Relaxed structures: ScTaO4

One point defect at a time was put into strained ScTaO4: O vacancy (next to 1 Sc and 2 Ta); Sc vacancy. The perfect cell has 24 atoms. Its lattice was held, and the atoms relaxed.

A neutral Sc vacancy in ScTaO4 (Cmmm), under -3% of biaxial strain in the (100) plane ({110} on the underlying tetragonal axes), 24-atom cell, spin-polarized, relaxed in PBEsol (GPAW):
23
Lattice="-6.6464 0 0 0 0 -6.7278 -3.3232 -6.0371 3.3639" pbc="T T T"
O -3.392 -1.509 -5.371
O -6.683 -1.504 -4.665
Ta -3.35 -1.493 -3.553
O -4.676 -3.003 -3.448
Ta -3.49 -4.61 -3.319
Sc -6.751 -3.156 -3.295
O -8.647 -5.886 -3.243
O -2.128 -2.963 -3.172
O -2.095 -0.066 -3.202
O -6.341 -4.52 -1.939
O -6.376 -1.55 -1.887
O -4.104 -1.734 -1.576
O -3.434 -4.529 -1.349
O -7.858 -2.919 -0.151
O -7.972 -5.983 -0.074
Ta -6.73 -4.509 -0.141
O -1.198 -0.156 -0.084
Sc -3.246 -2.928 -0.025
Sc -3.384 -5.991 0.101
Ta -6.374 -1.429 0.182
O -5.332 -3.135 0.263
O -3.244 -4.432 1.443
O -6.527 -4.38 1.861
